Computed properties of Fe2NiNO (I4mm)

The starting structure is that of Mn2NiN2 (Pmmn), with Mn replaced by Fe and half of the N replaced by O in one ordered arrangement.

Method
Structure relaxed by PBE in the program VASP. Relaxed separately: the machine-learned potential PET-OMat-S.

Computing times, on virtual CPUs of a shared server
Method | k-points | One run
PBE (VASP) | 13×13×13 | 2.8 min on 2 CPUs
PET-OMat-S | n/a | under 1 s on 1 CPU
One run is the wall time to compute the 5-atom cell from scratch, at fixed geometry with those k-points, plus any analysis of its bands, orbitals and charges, which differs between methods.

The density of states is a broadened average over interpolated bands, and can be 20% or more from the value at the Fermi level itself. The spins were started parallel, and another order may lie lower.

Structure
data_Fe2NiNO
_symmetry_space_group_name_H-M 'I4mm'
_symmetry_Int_Tables_number 107
_cell_length_a 2.794
_cell_length_b 2.794
_cell_length_c 13.107
_cell_angle_alpha 90
_cell_angle_beta 90
_cell_angle_gamma 90
loop_
_atom_site_label
_atom_site_fract_x
_atom_site_fract_y
_atom_site_fract_z
N1 0 0 0.9067
O1 0 0 0.6198
Fe1 0 0 0.0652
Fe2 0 0 0.3957
Ni1 0 0 0.7627

Stability
At 0 K, PET-OMat-S finds it unstable, with imaginary vibration in a supercell of 20 atoms (down to 139i cm⁻¹).

Properties
Property | PBE | PET-OMat-S
Formation energy (eV/atom) | −0.250 | n/a
Spin moment per atom (μB) | 1.38 | n/a
Volume per atom (Å³) | 10.23 | 11.42
Bulk modulus (GPa) | n/a | 98
Density of states at E_F (states/eV per atom) | 0.83 | n/a

It has no band gap in PBE, and the states at the Fermi level are mainly Fe d and Ni d.